Hexagonal CaGaPb from first principles

CaGaPb was built from CaGaSn (P63/mmc) by replacing Sn by Pb.

Method
We optimised the atoms and lattice with plane-wave PBEsol in GPAW, keeping the symmetry. For comparison we relaxed it with the machine-learned potential SevenNet-l3i5, OFR2 (VASP) and r2SCAN (VASP).

Computing times, on virtual CPUs of a shared Intel Xeon server
Method | k-points | One run
PBEsol (GPAW) | 8×8×2 | 6.9 min on 2 CPUs
OFR2 (VASP) | 8×8×2 | not given
r2SCAN (VASP) | 8×8×2 | not given
SevenNet-l3i5 | n/a | under 1 s on 1 CPU
One run is the wall time to compute the 12-atom cell from scratch, at fixed geometry with those k-points, plus any analysis of its bands, orbitals and charges, which differs between methods.

OFR2 is an orbital-free form of r2SCAN, made for metals, which takes the density's Laplacian in place of the kinetic energy density. The density of states is a broadened average over interpolated bands, and can be 20% or more from the value at the Fermi level itself.

Structure
The crystal is hexagonal (P63/mmc). Its primitive cell in POSCAR format:
CaGaPb
1.0
4.5643 0 0
-2.2822 3.9528 0
0 0 17.227
Ca Ga Pb
4 4 4
Direct
0 0 0
0 0 0.5
0 0 0.25
0 0 0.75
0.3333 0.6667 0.1682
0.6667 0.3333 0.8318
0.6667 0.3333 0.6682
0.3333 0.6667 0.3318
0.3333 0.6667 0.61
0.6667 0.3333 0.39
0.6667 0.3333 0.11
0.3333 0.6667 0.89

Stability
At 0 K, SevenNet-l3i5 finds no imaginary vibration in a supercell of 48 atoms.

Properties
Formation energy (eV/atom): PBEsol gives −0.449, SevenNet-l3i5 gives −0.371, OFR2 gives −0.460, r2SCAN gives −0.517
Volume per atom (Å³): PBEsol gives 25.90, SevenNet-l3i5 gives 27.40, OFR2 gives 25.87, r2SCAN gives 26.64
Bulk modulus (GPa): SevenNet-l3i5 gives 39
Density of states within 0.4 eV of E_F (states/eV per atom): PBEsol gives 0.17, OFR2 gives 0.13, r2SCAN gives 0.12

It has no band gap in PBEsol.